WCr2P3 (P-62m)

This crystal was modelled from WMo2P3 (P-62m; itself made from MoP by substitution) by replacing Mo by Cr.

How was it computed?
Structure relaxed by PBE in the program Quantum ESPRESSO. Relaxed separately: the machine-learned potential MACE-MPA-0 and AM05 (VASP).

Computing times, on virtual CPUs of a shared server
Method | k-points | One run
PBE (Quantum ESPRESSO) | 8×8×12 | 2.3 min on 2 CPUs
AM05 (VASP) | 8×8×12 | not given
MACE-MPA-0 | n/a | under 1 s on 1 CPU
One run is the wall time to compute the 6-atom cell from scratch, at fixed geometry with those k-points, plus any analysis of its bands, orbitals and charges, which differs between methods.

The density of states is a broadened average over interpolated bands, and can be 20% or more from the value at the Fermi level itself. The properties listed below are for a state with no moment on Cr. The formation energy's elemental references include orthorhombic P.

Where are the atoms?
data_WCr2P3
_symmetry_space_group_name_H-M 'P-62m'
_symmetry_Int_Tables_number 189
_cell_length_a 5.428
_cell_length_b 5.428
_cell_length_c 3.081
_cell_angle_alpha 90
_cell_angle_beta 90
_cell_angle_gamma 120
loop_
_atom_site_label
_atom_site_fract_x
_atom_site_fract_y
_atom_site_fract_z
P1 0 0.3491 0.5
Cr1 0.3333 0.6667 0
W1 0 0 0

What is known of its stability?
At 0 K, MACE-MPA-0 finds no imaginary vibration in a supercell of 48 atoms.

What does the calculation predict?
Property | Method and value
Formation energy (eV/atom) | PBE gives −0.473, MACE-MPA-0 gives −0.415, AM05 gives −0.570
Volume per atom (Å³) | PBE gives 13.10, MACE-MPA-0 gives 12.88, AM05 gives 12.60
Bulk modulus (GPa) | MACE-MPA-0 gives 176
Density of states at E_F (states/eV per atom) | PBE gives 0.58, AM05 gives 0.55

It has no band gap in PBE, and the states at the Fermi level are mainly Cr d and W d.